Relaxed structures: LiTaO3

One point defect at a time was put into LiTaO3: Li vacancy; O vacancy; O interstitial. The perfect cell has 40 atoms. Its lattice was held, and the atoms relaxed.

A neutral O vacancy in LiTaO3 (R3c), 40-atom cell, relaxed in PBEsol (VASP):
39
Lattice="5.1443 -2.97 4.5929 0 5.9401 4.5929 -5.1443 -2.97 4.5929" pbc="T T T"
O 0.931 -1.751 3.22
O -1.975 0.086 3.213
O 1.012 1.638 3.254
Li -0.036 -0.034 3.859
Ta -2.552 1.498 4.585
Ta 2.558 1.458 4.598
O -3.484 -3.189 5.54
O 1.644 -3.22 5.475
O -0.628 -1.367 5.456
O -3.567 0.169 5.548
O 1.942 3.014 5.542
O -1.005 4.632 5.546
O 4.515 -1.439 5.555
O 1.583 0.189 5.62
O -0.919 1.296 5.553
Li -2.589 -1.498 6.167
Li 2.579 -1.496 6.2
Li -0.001 2.972 6.187
Ta -5.128 0.001 6.876
Ta -0.063 -0.042 6.867
Ta 2.564 4.44 6.874
O 0.921 -4.649 7.848
O -1.938 -2.924 7.841
O -4.495 1.536 7.842
O 3.598 3.136 7.839
O 0.991 -1.249 7.883
O -1.658 -0.195 7.857
O 3.52 -0.199 7.86
O -1.583 3.163 7.865
Li 0 -2.955 8.516
Li -2.573 1.483 8.479
Li 2.636 1.493 8.503
Ta -0.024 2.927 9.163
O -0.917 -1.71 10.133
O -0.994 1.618 10.121
O 1.923 0.049 10.156
Li 0.001 -0.02 10.76
Ta 2.563 1.477 11.457
Ta 0.01 0.008 13.759
